Relaxed structures: SnZnTe2

Sheets with different numbers of (0001) layers were taken from layered SnZnTe2, stacked as in the bulk. Indices refer to the conventional cell of the ordered crystal (P63mc). Each sheet stands free in vacuum, and its atoms and in-plane lattice relaxed.

SnZnTe2 (P63mc), relaxed in r2SCAN+D3(BJ) (our DFT code):
{"group": "P6_3mc", "cell": {"a": 4.254, "c": 16.908}, "sites": [["Sn", "2b", "1/3", "2/3", 0.1812], ["Te", "2b", "1/3", "2/3", 0.588], ["Te", "2b", "1/3", "2/3", 0.8882], ["Zn", "2b", "1/3", "2/3", 0.3426]]}

SnZnTe2 (P63mc), relaxed in rVV10 (our DFT code):
{"group": "P6_3mc", "cell": {"a": 4.339, "c": 16.975}, "sites": [["Sn", "2b", "1/3", "2/3", 0.1795], ["Te", "2b", "1/3", "2/3", 0.585], ["Te", "2b", "1/3", "2/3", 0.8911], ["Zn", "2b", "1/3", "2/3", 0.3444]]}

SnZnTe2 (P63mc), relaxed in PBEsol+D3(BJ) (SIESTA):
{"group": "P6_3mc", "cell": {"a": 4.21, "c": 16.232}, "sites": [["Sn", "2b", "1/3", "2/3", 0.1788], ["Te", "2b", "1/3", "2/3", 0.5794], ["Te", "2b", "1/3", "2/3", 0.8983], ["Zn", "2b", "1/3", "2/3", 0.3435]]}

A sheet of SnZnTe2 (P63mc), 1 layer, relaxed in r2SCAN+D3(BJ) (our DFT code):
4
Lattice="4.2735 0 0 -2.1367 3.701 0 0 0 18.2024" pbc="T T F"
Te 2.137 1.234 6.557
Sn 0 2.467 8.143
Zn 0 2.467 10.907
Te 2.137 1.234 11.608

A sheet of SnZnTe2 (P63mc), 1 layer, relaxed in rVV10 (our DFT code):
4
Lattice="4.3436 0 0 -2.1718 3.7617 0 0 0 18.2024" pbc="T T F"
Te 2.172 1.254 6.494
Sn 0 2.508 8.108
Zn 0 2.508 10.942
Te 2.172 1.254 11.672

A sheet of SnZnTe2 (P63mc), 1 layer, relaxed in PBEsol+D3(BJ) (SIESTA):
4
Lattice="4.2489 0 0 -2.1245 3.6797 0 0 0 18.2024" pbc="T T F"
Te 2.124 1.227 6.537
Sn 0 2.453 8.153
Zn 0 2.453 10.868
Te 2.124 1.227 11.658

A sheet of SnZnTe2 (P63mc), 2 layers, relaxed in r2SCAN+D3(BJ) (our DFT code):
8
Lattice="4.2755 0 0 -2.1378 3.7027 0 0 0 26.7008" pbc="T T F"
Te 2.138 1.234 6.569
Sn 0 2.468 8.149
Zn 0 2.468 10.903
Te 2.138 1.234 11.606
Te 0 2.468 15.057
Sn 2.138 1.234 16.64
Zn 2.138 1.234 19.401
Te 0 2.468 20.1

A sheet of SnZnTe2 (P63mc), 2 layers, relaxed in rVV10 (our DFT code):
8
Lattice="4.3496 0 0 -2.1748 3.7669 0 0 0 26.7008" pbc="T T F"
Te 2.175 1.256 6.495
Sn 0 2.511 8.1
Zn 0 2.511 10.922
Te 2.175 1.256 11.665
Te 0 2.511 15.003
Sn 2.175 1.256 16.615
Zn 2.175 1.256 19.45
Te 0 2.511 20.176

A sheet of SnZnTe2 (P63mc), 2 layers, relaxed in PBEsol+D3(BJ) (SIESTA):
8
Lattice="4.2528 0 0 -2.1264 3.6831 0 0 0 26.7008" pbc="T T F"
Te 2.126 1.228 6.743
Sn 0 2.455 8.347
Zn 0 2.455 11.052
Te 2.126 1.228 11.841
Te 0 2.455 14.849
Sn 2.126 1.228 16.46
Zn 2.126 1.228 19.173
Te 0 2.455 19.961

A sheet of SnZnTe2 (P63mc), 3 layers, relaxed in r2SCAN+D3(BJ) (our DFT code):
12
Lattice="4.2678 0 0 -2.1339 3.696 0 0 0 35.1991" pbc="T T F"
Te 2.134 1.232 6.575
Sn 0 2.464 8.151
Zn 0 2.464 10.898
Te 2.134 1.232 11.624
Te 0 2.464 15.062
Sn 2.134 1.232 16.639
Zn 2.134 1.232 19.385
Te 0 2.464 20.11
Te 2.134 1.232 23.55
Sn 0 2.464 25.132
Zn 0 2.464 27.886
Te 2.134 1.232 28.616

A sheet of SnZnTe2 (P63mc), 3 layers, relaxed in rVV10 (our DFT code):
12
Lattice="4.3492 0 0 -2.1746 3.7665 0 0 0 35.1991" pbc="T T F"
Te 2.175 1.256 6.498
Sn 0 2.511 8.1
Zn 0 2.511 10.919
Te 2.175 1.256 11.668
Te 0 2.511 14.999
Sn 2.175 1.256 16.606
Zn 2.175 1.256 19.423
Te 0 2.511 20.173
Te 2.175 1.256 23.502
Sn 0 2.511 25.114
Zn 0 2.511 27.945
Te 2.175 1.256 28.68

A sheet of SnZnTe2 (P63mc), 3 layers, relaxed in PBEsol+D3(BJ) (SIESTA):
12
Lattice="4.2309 0 0 -2.1154 3.664 0 0 0 35.1991" pbc="T T F"
Te 2.115 1.221 6.904
Sn 0 2.443 8.508
Zn 0 2.443 11.205
Te 2.115 1.221 12.038
Te 0 2.443 15.035
Sn 2.115 1.221 16.642
Zn 2.115 1.221 19.333
Te 0 2.443 20.17
Te 2.115 1.221 23.171
Sn 0 2.443 24.786
Zn 0 2.443 27.489
Te 2.115 1.221 28.348
